Relaxed structures: Nb6PtGe

One point defect at a time was put into Nb6PtGe: Nb-on-Ge antisite; Nb-on-Pt antisite. The perfect cell has 32 atoms. Its lattice was held, and the atoms relaxed.

A neutral Nb-on-Ge antisite in Nb6PtGe (Pm-3), 32-atom cell, relaxed in r2SCAN:
{"group": "Im-3", "cell": {"a": 10.321}, "sites": [["Ge", "6b", 0, 0, 0.5], ["Nb", "2a", 0, 0, 0], ["Nb", "24g", 0, 0.2475, 0.3746], ["Nb", "24g", 0, 0.2552, 0.1252], ["Pt", "8c", 0.25, 0.25, 0.25]]}

A neutral Nb-on-Ge antisite in Nb6PtGe (Pm-3), 32-atom cell, relaxed in PBEsol:
{"group": "Im-3", "cell": {"a": 10.24}, "sites": [["Ge", "6b", 0, 0, 0.5], ["Nb", "2a", 0, 0, 0], ["Nb", "24g", 0, 0.2472, 0.3746], ["Nb", "24g", 0, 0.2551, 0.1253], ["Pt", "8c", 0.25, 0.25, 0.25]]}

A neutral Nb-on-Pt antisite in Nb6PtGe (Pm-3), 32-atom cell, relaxed in r2SCAN:
{"group": "Im-3", "cell": {"a": 10.321}, "sites": [["Ge", "8c", 0.25, 0.25, 0.25], ["Nb", "2a", 0, 0, 0], ["Nb", "24g", 0, 0.1248, 0.2507], ["Nb", "24g", 0, 0.3767, 0.2517], ["Pt", "6b", 0, 0, 0.5]]}

A neutral Nb-on-Pt antisite in Nb6PtGe (Pm-3), 32-atom cell, relaxed in PBEsol:
{"group": "Im-3", "cell": {"a": 10.24}, "sites": [["Ge", "8c", 0.25, 0.25, 0.25], ["Nb", "2a", 0, 0, 0], ["Nb", "24g", 0, 0.1247, 0.2512], ["Nb", "24g", 0, 0.3763, 0.2515], ["Pt", "6b", 0, 0, 0.5]]}
